Relaxed structures: SrCu2O2

In SrCu2O2, one Cu atom in 12 was replaced by Fe, Te or Pt. All runs used one cell of 30 atoms, in which the atoms and the lattice relaxed.

SrCu2O2 (I41/amd), relaxed in HISS:
{"group": "I4_1/amd", "origin": 2, "cell": {"a": 5.47, "c": 9.785}, "sites": [["Cu", "8d", 0, 0, 0.5], ["O", "8e", 0, 0.25, 0.1252], ["Sr", "4a", 0, 0.25, 0.875]]}

Fe substituting for Cu in SrCu2O2 (I41/amd), 1 in 12, spin-polarized, relaxed in r2SCAN:
30
Lattice="2.752 2.7449 -4.9009 2.7522 2.712 4.8824 11.0089 -5.4573 0.0188" pbc="T T T"
O 5.49 -0.007 -2.452
Sr 5.516 2.744 -2.452
Sr 11.045 -2.707 -2.439
O 10.984 -0.026 -2.431
O 2.764 2.737 -2.437
Cu 4.128 0.004 -1.223
Cu 6.862 0.004 -1.24
Cu 9.629 -0.011 -1.188
Cu 12.385 0.004 -1.223
Sr 8.22 -2.742 0.012
O 11.011 -2.741 0.019
O 2.766 0.015 0.006
O 8.217 0.021 -0.013
O 13.786 0.034 -0.015
Sr 2.801 2.739 0.003
O 5.514 2.729 -0.003
Sr 8.245 2.721 -0.012
Cu 5.487 -1.376 1.223
Fe 11.009 -1.369 1.228
Cu 10.996 1.329 1.157
Cu 5.504 1.36 1.218
Cu 5.522 4.096 1.214
Cu 11.022 -4.067 1.298
O 5.495 -0.009 2.44
Sr 8.208 -0.019 2.433
O 11.007 0.004 2.437
O 2.791 2.699 2.449
Cu 12.389 -2.727 3.643
Cu 4.146 2.716 3.677
O 8.245 -0.017 4.874

Fe substituting for Cu in SrCu2O2 (I41/amd), 1 in 12, spin-polarized, relaxed in PBEsol:
30
Lattice="2.7302 2.7212 -4.8694 2.7331 2.6862 4.8513 10.928 -5.4087 0.023" pbc="T T T"
Sr 10.957 -2.686 -2.422
O 5.449 -0.01 -2.445
O 10.895 -0.03 -2.416
O 2.739 2.716 -2.407
Sr 5.477 2.718 -2.435
Cu 4.097 0.004 -1.214
Cu 6.811 0.004 -1.232
Cu 12.293 0.003 -1.211
Cu 9.576 -0.014 -1.141
Sr 8.166 -2.715 0.017
O 10.923 -2.711 0.019
O 2.745 0.018 0.017
O 8.147 0.021 0.003
O 13.691 0.037 -0.007
Sr 2.777 2.722 0.004
O 5.473 2.707 -0.011
Sr 8.181 2.697 -0.011
Cu 10.915 1.276 1.106
Cu 5.446 -1.375 1.221
Fe 10.928 -1.357 1.223
Cu 5.464 1.347 1.212
Cu 5.482 4.069 1.202
Cu 10.941 -3.99 1.34
O 5.455 -0.013 2.435
Sr 8.151 -0.028 2.419
O 10.933 -0.004 2.427
O 2.781 2.674 2.42
Cu 12.28 -2.701 3.587
Cu 4.117 2.69 3.656
O 8.189 -0.022 4.831

Fe substituting for Cu in SrCu2O2 (I41/amd), 1 in 12, spin-polarized, relaxed in HISS:
30
Lattice="2.7572 2.7504 -4.8923 2.7586 2.7257 4.8793 11.0337 -5.4783 0.0154" pbc="T T T"
Sr 11.073 -2.718 -2.437
O 5.502 -0.012 -2.446
O 11.012 -0.037 -2.428
O 2.767 2.741 -2.44
Sr 5.527 2.754 -2.447
Cu 4.137 0.003 -1.221
Cu 6.879 0.004 -1.238
Cu 9.638 -0.011 -1.207
Cu 12.412 0.001 -1.22
Sr 8.235 -2.755 0.011
O 11.045 -2.75 0.014
O 2.772 0.017 0.005
O 8.24 0.032 -0.013
O 13.812 0.039 -0.011
Sr 2.806 2.744 0.003
O 5.521 2.736 -0.001
Sr 8.263 2.727 -0.007
Cu 5.502 -1.376 1.224
Fe 11.033 -1.374 1.227
Cu 5.517 1.365 1.219
Cu 11.02 1.364 1.197
Cu 5.531 4.106 1.214
Cu 11.047 -4.112 1.256
O 5.512 -0.005 2.439
Sr 8.227 -0.013 2.434
O 11.022 0.003 2.439
O 2.793 2.699 2.451
Cu 12.429 -2.736 3.66
Cu 4.154 2.726 3.676
O 8.266 -0.01 4.877

Fe substituting for Cu in SrCu2O2 (I41/amd), 1 in 12, spin-polarized, relaxed in HSE06:
30
Lattice="2.7729 2.7658 -4.8952 2.7736 2.7361 4.879 11.094 -5.5031 0.0173" pbc="T T T"
Sr 11.137 -2.725 -2.436
O 5.533 -0.014 -2.448
O 11.071 -0.041 -2.431
O 2.783 2.757 -2.437
Sr 5.558 2.771 -2.45
Cu 4.16 0.003 -1.221
Cu 6.915 0.004 -1.237
Cu 9.693 -0.014 -1.205
Cu 12.48 0.003 -1.221
Sr 8.277 -2.772 0.011
O 11.105 -2.759 0.018
O 2.787 0.021 0.005
O 8.284 0.035 -0.014
O 13.889 0.047 -0.011
Sr 8.309 2.738 -0.01
Sr 2.826 2.759 0.004
O 5.553 2.75 -0.002
Cu 5.531 -1.382 1.219
Fe 11.094 -1.38 1.227
Cu 5.547 1.372 1.218
Cu 11.08 1.363 1.186
Cu 5.563 4.125 1.217
Cu 11.108 -4.123 1.267
O 5.541 -0.007 2.438
Sr 8.268 -0.016 2.432
O 11.083 -0.001 2.435
O 2.81 2.708 2.45
Cu 12.495 -2.746 3.658
Cu 4.179 2.739 3.673
O 8.31 -0.014 4.874

Te substituting for Cu in SrCu2O2 (I41/amd), 1 in 12, spin-polarized, relaxed in r2SCAN:
30
Lattice="2.7077 2.9817 -4.7448 2.7276 3.0435 4.7938 10.8161 -5.9724 -0.0158" pbc="T T T"
Cu 8.14 -1.148 -3.396
Sr 10.805 -2.961 -2.486
O 5.457 -0.052 -2.35
O 2.67 2.81 -2.434
O 10.826 -0.545 -2.254
Sr 5.377 2.88 -2.331
Cu 4.06 0.005 -1.184
Cu 12.186 0.032 -1.167
Cu 6.828 0.226 -1.163
Cu 9.506 0.067 -1.143
O 13.546 0.609 -0.081
O 10.83 -3.306 -0.047
O 2.664 0.063 -0.018
O 8.179 0.69 -0.036
Sr 2.646 2.663 0.048
Sr 8.179 3.156 0.011
Sr 8.131 -3.001 0.103
O 5.451 -2.799 0.066
O 5.296 2.977 0.101
Cu 10.797 -4.814 1.012
Te 10.832 -1.459 1.205
Cu 5.523 -1.34 1.174
Cu 5.424 1.527 1.213
Cu 5.325 4.395 1.251
O 5.553 0.077 2.324
Sr 8.203 0.391 2.377
O 10.834 0.388 2.457
O 2.67 2.365 2.462
Cu 12.159 -2.985 3.553
Cu 4.02 2.829 3.588

Te substituting for Cu in SrCu2O2 (I41/amd), 1 in 12, spin-polarized, relaxed in PBEsol:
30
Lattice="2.6814 2.9355 -4.7014 2.7078 3.0343 4.7776 10.727 -5.9198 -0.0316" pbc="T T T"
Cu 8.068 -1.139 -3.341
Sr 10.717 -2.971 -2.486
O 2.654 2.774 -2.403
O 5.414 -0.086 -2.339
Sr 5.337 2.846 -2.304
O 10.74 -0.579 -2.236
Cu 4.026 0 -1.174
Cu 12.084 0.025 -1.151
Cu 9.429 0.04 -1.125
Cu 6.772 0.199 -1.145
O 10.742 -3.265 -0.069
O 13.428 0.63 -0.067
O 2.637 0.087 -0.009
O 8.113 0.673 -0.018
Sr 8.104 3.124 0.033
Sr 8.061 -2.948 0.107
O 5.398 -2.774 0.056
Sr 2.625 2.661 0.054
O 5.257 2.957 0.104
Cu 10.711 -4.781 0.962
Te 10.743 -1.443 1.199
Cu 5.469 -1.321 1.162
Cu 5.38 1.517 1.215
Cu 5.29 4.356 1.268
O 5.502 0.077 2.326
Sr 8.135 0.374 2.376
O 2.646 2.361 2.448
O 10.745 0.379 2.468
Cu 12.057 -2.926 3.524
Cu 3.987 2.835 3.575

Pt substituting for Cu in SrCu2O2 (I41/amd), 1 in 12, spin-polarized, relaxed in r2SCAN:
30
Lattice="2.7567 2.7334 -4.8837 2.7272 2.7886 4.8978 10.9107 -5.4645 -0.0636" pbc="T T T"
Sr 10.876 -2.745 -2.582
O 5.476 -0.001 -2.451
O 2.749 2.705 -2.456
Sr 5.496 2.738 -2.455
O 10.852 -0.105 -2.368
Cu 12.3 0.036 -1.26
Cu 4.102 0.007 -1.235
Cu 6.829 0.044 -1.217
Cu 9.649 -0.043 -0.976
O 10.942 -2.873 -0.168
O 13.748 0.178 -0.151
Sr 13.614 -2.71 -0.1
O 5.456 -2.69 -0.014
Sr 8.24 -2.704 0.048
O 2.729 0.016 -0.019
O 8.139 0.12 0.048
O 5.451 2.776 -0.006
Sr 8.193 2.799 -0.001
Cu 10.931 -4.164 1.117
Cu 5.467 -1.314 1.191
Pt 10.921 -1.33 1.182
Cu 5.466 1.402 1.214
Cu 10.911 1.503 1.247
Cu 5.465 4.117 1.237
O 5.481 0.028 2.434
O 2.792 2.683 2.38
Sr 8.228 0.049 2.464
O 10.901 0.212 2.533
Cu 12.194 -2.618 3.34
Cu 4.103 2.76 3.644

Pt substituting for Cu in SrCu2O2 (I41/amd), 1 in 12, spin-polarized, relaxed in PBEsol:
30
Lattice="2.7144 2.7016 -4.8574 2.724 2.7377 4.8829 10.8541 -5.4166 -0.0094" pbc="T T T"
Sr 10.808 -2.728 -2.512
O 5.432 -0.015 -2.436
O 2.725 2.684 -2.412
Sr 5.455 2.701 -2.42
O 10.783 -0.098 -2.336
Cu 4.072 0.001 -1.214
Cu 6.773 0.022 -1.197
Cu 12.218 0.013 -1.206
Cu 9.593 -0.045 -0.935
O 10.868 -2.858 -0.122
O 13.653 0.123 -0.075
O 5.418 -2.681 -0.015
Sr 13.545 -2.69 -0.024
O 2.711 0.018 0.009
O 5.415 2.735 0.008
Sr 8.127 2.74 0.019
Sr 8.19 -2.686 0.075
O 8.07 0.088 0.073
Cu 10.881 -4.088 1.215
Cu 5.429 -1.325 1.201
Pt 10.861 -1.338 1.223
Cu 5.434 1.37 1.228
Cu 10.841 1.412 1.231
Cu 5.439 4.065 1.255
O 5.453 0.005 2.448
O 2.798 2.652 2.382
Sr 8.177 0.013 2.47
O 10.854 0.182 2.568
Cu 12.129 -2.632 3.381
Cu 4.095 2.718 3.653

Pt substituting for Cu in SrCu2O2 (I41/amd), 1 in 12, spin-polarized, relaxed in HISS:
30
Lattice="2.774 2.7748 -4.8582 2.7239 2.8344 4.8626 10.9154 -5.5277 -0.0882" pbc="T T T"
Sr 10.895 -2.762 -2.586
O 2.75 2.723 -2.465
Sr 5.492 2.777 -2.452
O 10.885 -0.179 -2.383
O 5.492 0.01 -2.439
Cu 12.316 0.054 -1.278
Cu 4.11 0.013 -1.236
Cu 6.858 0.08 -1.22
Cu 9.652 -0.043 -1.04
O 10.959 -2.886 -0.163
O 13.748 0.286 -0.173
O 5.469 -2.698 -0.007
Sr 8.24 -2.74 0.026
O 2.727 0.016 -0.033
O 8.192 0.188 0.025
Sr 2.702 2.73 -0.045
O 5.443 2.809 -0.017
Sr 8.225 2.858 -0.016
Cu 10.922 -4.239 1.066
Cu 5.488 -1.316 1.194
Pt 10.929 -1.334 1.151
Cu 5.472 1.43 1.195
Cu 10.937 1.572 1.236
Cu 5.455 4.176 1.196
O 5.5 0.051 2.408
Sr 8.242 0.13 2.435
O 2.751 2.673 2.366
O 10.899 0.218 2.465
Cu 12.207 -2.625 3.342
Cu 4.085 2.781 3.61

Pt substituting for Cu in SrCu2O2 (I41/amd), 1 in 12, spin-polarized, relaxed in HSE06:
30
Lattice="2.7883 2.8317 -4.8373 2.7365 2.8852 4.8367 10.9437 -5.6094 -0.0858" pbc="T T T"
Sr 10.908 -2.789 -2.587
O 2.764 2.767 -2.466
O 10.928 -0.27 -2.362
O 5.522 0.01 -2.422
Sr 5.496 2.827 -2.437
Cu 12.358 0.074 -1.274
Cu 4.124 0.02 -1.231
Cu 6.895 0.127 -1.208
Cu 9.704 -0.038 -1.015
O 13.787 0.418 -0.187
O 10.98 -2.927 -0.146
Sr 8.283 -2.78 0.039
O 5.483 -2.726 0.005
O 2.726 0.03 -0.039
O 8.238 0.308 0.02
Sr 2.683 2.716 -0.045
O 5.429 2.863 -0.009
Sr 8.276 2.931 -0.025
Cu 10.942 -4.3 1.073
Pt 10.964 -1.342 1.145
Cu 5.524 -1.324 1.189
Cu 5.492 1.463 1.188
Cu 10.985 1.616 1.216
Cu 5.459 4.249 1.186
O 5.554 0.063 2.384
Sr 8.301 0.209 2.42
O 10.948 0.244 2.436
O 2.745 2.618 2.355
Cu 12.223 -2.646 3.304
Cu 4.089 2.799 3.583
